Hf6Co4Cu5Au (Amm2)

This crystal was modelled from Hf3Co2Au3 (P-62m) by replacing 83.3% of the Au by Cu in an ordered pattern.

Structure relaxed by r2SCAN in our DFT code. Also run on that structure: the hybrid HSE06 (our DFT code). Relaxed separately: PBEsol (our DFT code).

Computing times, on virtual CPUs of a shared AMD EPYC server
Method | k-points | One run
r2SCAN (our DFT code) | 5×5×5 | 2.6 min on 2 CPUs
r2SCAN (VASP) | 5×5×5 | not given
PBEsol (our DFT code) | 5×5×5 | 2.9 min on 1 CPU
r2SCAN+rVV10 (our DFT code) | 5×5×5 | 82 s on 2 CPUs
HSE06 (our DFT code) | 5×5×5 | 2.5 min on 12 CPUs
One run is the wall time to compute the 16-atom cell from scratch, at fixed geometry with those k-points, plus any analysis of its bands, orbitals and charges, which differs between methods.

The properties listed below are for a state with no moment on Co. HSE06 tends to make a metal's bands too wide and its moments too large, so a GGA is often nearer to measurement. The density of states is a broadened average over interpolated bands, and can be 20% or more from the value at the Fermi level itself.

The crystal is orthorhombic (Amm2). Its primitive cell in POSCAR format:
Hf6Co4Cu5Au
1.0
0 0 -6.3486
3.3768 -5.8135 0
-3.3462 -5.7958 0
Co Hf Cu Au
4 6 5 1
Direct
0.75 0.3354 0.3374
0.25 0.3324 0.334
0.75 0.6646 0.6727
0.25 0.6676 0.6664
0.0016 0.4193 0.9985
0.4984 0.4193 0.9985
0.0016 0.5807 0.4178
0.4984 0.5807 0.4178
0.0022 0 0.5883
0.4978 0 0.5883
0.75 0.7696 0.9962
0.25 0.7772 0.0015
0.75 0.2304 0.7658
0.25 0.2228 0.7787
0.25 0 0.2225
0.75 0 0.2158

Property | Method and value
Formation energy (eV/atom) | r2SCAN gives −0.223, PBEsol gives −0.292
Volume per atom (Å³) | r2SCAN gives 15.48, PBEsol gives 15.21
Density of states within 0.4 eV of E_F (states/eV per atom) | r2SCAN gives 0.68, HSE06 gives 0.51, PBEsol gives 0.73

It has no band gap in r2SCAN, and the states at the Fermi level are mainly Hf d and Co d. It has none in HSE06 either.

At 0 K, the machine-learned potential PET-OMat-S finds no imaginary vibration at the zone centre. Its r2SCAN energy of mixing from Hf3Co2Au3 and Hf3Co2Cu3 in the P-62m structure is −4 meV/atom.